Relaxed structures: SrMg2Pd

In SrMg2Pd, every Mg atom was replaced by Li or Ag. Each began in the structure of SrMg2Pd, and the atoms and the lattice relaxed within its symmetry.

SrMg2Pd (Cmcm), relaxed in HSE06 (doubtful: the k-mesh, or the interpolation on it, may be too coarse):
{"group": "Cmcm", "cell": {"a": 4.35, "b": 11.317, "c": 8.328}, "sites": [["Mg", "8f", 0, 0.3336, 0.5599], ["Pd", "4c", 0, 0.2295, 0.25], ["Sr", "4c", 0, 0.053, 0.75]]}

SrLi2Pd (Cmcm), relaxed in PBEsol:
{"group": "Cmcm", "cell": {"a": 4.241, "b": 10.808, "c": 7.942}, "sites": [["Li", "8f", 0, 0.3255, 0.5627], ["Pd", "4c", 0, 0.2297, 0.25], ["Sr", "4c", 0, 0.0567, 0.75]]}

SrLi2Pd (Cmcm), relaxed in HSE06:
{"group": "Cmcm", "cell": {"a": 4.242, "b": 11.059, "c": 8.197}, "sites": [["Li", "8f", 0, 0.321, 0.5634], ["Pd", "4c", 0, 0.2345, 0.25], ["Sr", "4c", 0, 0.0516, 0.75]]}

SrAg2Pd (Cmcm), relaxed in HSE06:
{"group": "Cmcm", "cell": {"a": 4.574, "b": 10.362, "c": 7.672}, "sites": [["Ag", "8f", 0, 0.3573, 0.5596], ["Pd", "4c", 0, 0.2163, 0.25], ["Sr", "4c", 0, 0.0722, 0.75]]}

SrLi2Pd (Cmcm), held on the lattice of SrMg2Pd, relaxed in r2SCAN (doubtful: the k-mesh, or the interpolation on it, may be too coarse):
{"group": "Cmcm", "cell": {"a": 4.41, "b": 11.322, "c": 8.125}, "sites": [["Li", "8f", 0, 0.32, 0.5645], ["Pd", "4c", 0, 0.231, 0.25], ["Sr", "4c", 0, 0.0555, 0.75]]}

SrLi2Pd (Cmcm), held on the lattice of SrMg2Pd, relaxed in PBEsol (doubtful: the k-mesh, or the interpolation on it, may be too coarse):
{"group": "Cmcm", "cell": {"a": 4.372, "b": 11.089, "c": 8.09}, "sites": [["Li", "8f", 0, 0.3221, 0.5638], ["Pd", "4c", 0, 0.2318, 0.25], ["Sr", "4c", 0, 0.0558, 0.75]]}

SrLi2Pd (Cmcm), held on the lattice of SrMg2Pd, relaxed in HSE06 (doubtful: the k-mesh, or the interpolation on it, may be too coarse):
{"group": "Cmcm", "cell": {"a": 4.35, "b": 11.323, "c": 8.326}, "sites": [["Li", "8f", 0, 0.3184, 0.5644], ["Pd", "4c", 0, 0.2362, 0.25], ["Sr", "4c", 0, 0.0513, 0.75]]}
